Computed properties of Be2Cd2SnPb3As8 (C2)

Be2Cd2SnPb3As8 was derived from BeCdSn2As4 (I-4) by replacing 75% of the Sn by Pb in an ordered pattern.

Method
The geometry is from r2SCAN (VASP, 450 eV cutoff) under symmetry constraints. Single-point runs followed with the hybrid HSE06 (VASP). Values from PBEsol (VASP) follow a separate relaxation.

Computing times, on virtual CPUs of a shared Intel Xeon server
Method | k-points | One run
r2SCAN (VASP) | 5×5×4 | 2.7 min on 8 CPUs
PBEsol (VASP) | 5×5×4 | 3.5 min on 4 CPUs
HSE06 (VASP) | 6×6×4 | 68 min on 16 CPUs
One run is the wall time to compute the 16-atom cell from scratch, at fixed geometry with those k-points, plus any analysis of its bands, orbitals and charges, which differs between methods. HSE06 (VASP) takes its exact exchange from every second k-point along each axis.

HSE06 tends to make a metal's bands too wide and its moments too large, so a GGA is often nearer to measurement. The density of states is a broadened average over interpolated bands, and can be 20% or more from the value at the Fermi level itself.

Structure
The crystal is monoclinic (C2). Its primitive cell in extended XYZ format, in Å:
16
Lattice="2.9568 2.9561 -5.9853 2.9568 2.9561 5.9853 5.9171 -5.9158 0" pbc="T T T"
Be 5.905 -5.896 -0.003
Be 5.927 -0.021 -0.003
As 7.209 -1.284 -1.419
As 4.201 1.647 4.624
As 10.521 -1.24 1.376
As 4.638 -1.296 1.406
As 4.671 1.308 -1.361
As 7.58 -1.678 4.566
As 7.195 -4.622 1.406
As 7.225 1.235 1.376
Cd 2.958 -0.001 2.982
Cd 5.916 -2.959 -2.98
Pb 8.878 -2.948 0.001
Pb 8.868 2.943 0.001
Pb 2.958 -0.001 -2.989
Sn 5.916 -2.959 2.987

Properties
Property | Method and value
Formation energy (eV/atom) | r2SCAN gives −0.111, PBEsol gives 0.014
Volume per atom (Å³) | r2SCAN gives 26.17, PBEsol gives 25.77
Density of states within 0.4 eV of E_F (states/eV per atom) | r2SCAN gives 0.10, HSE06 gives 0.05, PBEsol gives 0.14

It has no band gap in r2SCAN, and the states at the Fermi level are mainly As p. It has none in HSE06 either.

Stability
At 0 K, the machine-learned potential PET-OMAD-S finds no imaginary vibration at the zone centre.